Computed properties of Sc2Zn5In (Amm2)

The starting structure is a calculated one from the Open Quantum Materials Database.

How was it computed?
VASP relaxed the cell in r2SCAN, with PBE PAW potentials (Sc_sv, Zn, In_d), a 450 eV cutoff, Gaussian smearing of 0.1 eV. That geometry also served for HLE17 (VASP). A copy was also relaxed with PBEsol (VASP) and the machine-learned potential MACE-MPA-0.

Computing times, on virtual CPUs of a shared Intel Xeon server
Method | k-points | One run
r2SCAN (VASP) | 9×8×8 | not given
r2SCAN (GPAW) | 9×8×8 | 7.8 min on 8 CPUs
PBEsol (VASP) | 9×8×8 | not given
HLE17 (VASP) | 9×8×8 | not given
MACE-MPA-0 | n/a | under 1 s on 1 CPU
One run is the wall time to compute the 8-atom cell from scratch, at fixed geometry with those k-points, plus any analysis of its bands, orbitals and charges, which differs between methods.

A machine-learned potential finds that this structure, once disturbed, distorts and gains at least 5 meV per atom. HLE17 is the meta-GGA TPSS with its exchange raised by a quarter and its correlation halved, for band gaps. The density of states is a broadened average over interpolated bands, and can be 20% or more from the value at the Fermi level itself.

What does the calculation predict?
Property | r2SCAN | PBEsol | MACE-MPA-0 | HLE17
Formation energy (eV/atom) | −0.316 | −0.300 | −0.291 | n/a
Volume per atom (Å³) | 17.23 | 16.80 | 17.63 | n/a
Bulk modulus (GPa) | n/a | n/a | 64 | n/a
Density of states at E_F (states/eV per atom) | 0.44 | 0.47 | n/a | 0.52

It has no band gap in r2SCAN, and the states at the Fermi level are mainly Sc d and Zn p.

What is known of its stability?
At 0 K, MACE-MPA-0 finds no imaginary vibration in a supercell of 64 atoms.

Where are the atoms?
Orthorhombic, Amm2 (No. 38), with a = 4.419 Å, b = 5.927 Å, c = 10.524 Å
Sc 2a (0, 0, 0.0098), 2b (1/2, 0, 0.6637)
Zn 2a (0, 0, 0.4868), 4d (0, 0.266, 0.2688), 4e (1/2, 0.248, 0.4191)
In 2b (1/2, 0, 0.1877)